Relaxed structures: MoRu2

A uniaxial stress strained MoRu2 along [100]. Positive strain is tensile. Indices refer to the conventional cell of the ordered crystal (C2/m). On the hexagonal axes of the simpler crystal in which Mo and Ru aren't told apart, [100] is of the type <10-12>. The atoms and the rest of the lattice relaxed, so that the only stress is the imposed one.

MoRu2 (C2/m), relaxed in AM05 (SIESTA):
{"group": "C2/m", "cell": {"a": 9.913, "b": 2.713, "c": 6.422, "beta": 103.94}, "sites": [["Mo", "4i", 0.0315, 0.5, 0.8014], ["Ru", "4i", 0.1426, 0, 0.5257], ["Ru", "4i", 0.1967, 0, 0.138]]}

MoRu2 (C2/m), +1% uniaxial strain along [100], relaxed in r2SCAN (our DFT code):
{"group": "C2/m", "cell": {"a": 10.066, "b": 2.721, "c": 6.444, "beta": 104.18}, "sites": [["Mo", "4i", 0.0333, 0.5, 0.8002], ["Ru", "4i", 0.143, 0, 0.5241], ["Ru", "4i", 0.1967, 0, 0.1362]]}

MoRu2 (C2/m), +1% uniaxial strain along [100], relaxed in PBEsol (our DFT code):
{"group": "C2/m", "cell": {"a": 10.012, "b": 2.708, "c": 6.41, "beta": 104.05}, "sites": [["Mo", "4i", 0.0322, 0.5, 0.8014], ["Ru", "4i", 0.1429, 0, 0.5249], ["Ru", "4i", 0.1969, 0, 0.1373]]}

MoRu2 (C2/m), +1% uniaxial strain along [100], relaxed in AM05 (SIESTA):
{"group": "C2/m", "cell": {"a": 10.012, "b": 2.707, "c": 6.408, "beta": 104.08}, "sites": [["Mo", "4i", 0.0319, 0.5, 0.8015], ["Ru", "4i", 0.1429, 0, 0.525], ["Ru", "4i", 0.197, 0, 0.1377]]}

MoRu2 (C2/m), +2% uniaxial strain along [100], relaxed in r2SCAN (our DFT code):
{"group": "C2/m", "cell": {"a": 10.166, "b": 2.715, "c": 6.429, "beta": 104.33}, "sites": [["Mo", "4i", 0.0338, 0.5, 0.8004], ["Ru", "4i", 0.1433, 0, 0.5234], ["Ru", "4i", 0.1971, 0, 0.1359]]}

MoRu2 (C2/m), +2% uniaxial strain along [100], relaxed in PBEsol (our DFT code):
{"group": "C2/m", "cell": {"a": 10.111, "b": 2.702, "c": 6.396, "beta": 104.2}, "sites": [["Mo", "4i", 0.0328, 0.5, 0.8015], ["Ru", "4i", 0.1432, 0, 0.5242], ["Ru", "4i", 0.1972, 0, 0.137]]}

MoRu2 (C2/m), +2% uniaxial strain along [100], relaxed in AM05 (SIESTA):
{"group": "C2/m", "cell": {"a": 10.111, "b": 2.701, "c": 6.393, "beta": 104.22}, "sites": [["Mo", "4i", 0.0324, 0.5, 0.8016], ["Ru", "4i", 0.1432, 0, 0.5243], ["Ru", "4i", 0.1973, 0, 0.1374]]}

MoRu2 (C2/m), +3% uniaxial strain along [100], relaxed in r2SCAN (our DFT code):
{"group": "C2/m", "cell": {"a": 10.266, "b": 2.71, "c": 6.413, "beta": 104.51}, "sites": [["Mo", "4i", 0.0344, 0.5, 0.8004], ["Ru", "4i", 0.1435, 0, 0.5227], ["Ru", "4i", 0.1973, 0, 0.1355]]}

MoRu2 (C2/m), +3% uniaxial strain along [100], relaxed in PBEsol (our DFT code):
{"group": "C2/m", "cell": {"a": 10.21, "b": 2.697, "c": 6.381, "beta": 104.37}, "sites": [["Mo", "4i", 0.0333, 0.5, 0.8015], ["Ru", "4i", 0.1435, 0, 0.5236], ["Ru", "4i", 0.1975, 0, 0.1365]]}

MoRu2 (C2/m), +3% uniaxial strain along [100], relaxed in AM05 (SIESTA):
{"group": "C2/m", "cell": {"a": 10.211, "b": 2.696, "c": 6.377, "beta": 104.38}, "sites": [["Mo", "4i", 0.033, 0.5, 0.8016], ["Ru", "4i", 0.1435, 0, 0.5237], ["Ru", "4i", 0.1975, 0, 0.1369]]}

MoRu2 (C2/m), +3% uniaxial strain along [100], other dimensions held, relaxed in r2SCAN (our DFT code):
{"group": "C2/m", "cell": {"a": 10.266, "b": 2.728, "c": 6.47, "beta": 104.44}, "sites": [["Mo", "4i", 0.0348, 0.5, 0.7998], ["Ru", "4i", 0.1434, 0, 0.5227], ["Ru", "4i", 0.1972, 0, 0.1352]]}

MoRu2 (C2/m), +3% uniaxial strain along [100], other dimensions held, relaxed in PBEsol (our DFT code):
{"group": "C2/m", "cell": {"a": 10.21, "b": 2.715, "c": 6.436, "beta": 104.31}, "sites": [["Mo", "4i", 0.0334, 0.5, 0.8011], ["Ru", "4i", 0.1434, 0, 0.5237], ["Ru", "4i", 0.1974, 0, 0.1364]]}

MoRu2 (C2/m), +3% uniaxial strain along [100], other dimensions held, relaxed in AM05 (SIESTA):
{"group": "C2/m", "cell": {"a": 10.211, "b": 2.713, "c": 6.433, "beta": 104.34}, "sites": [["Mo", "4i", 0.0331, 0.5, 0.8012], ["Ru", "4i", 0.1434, 0, 0.5238], ["Ru", "4i", 0.1975, 0, 0.1368]]}
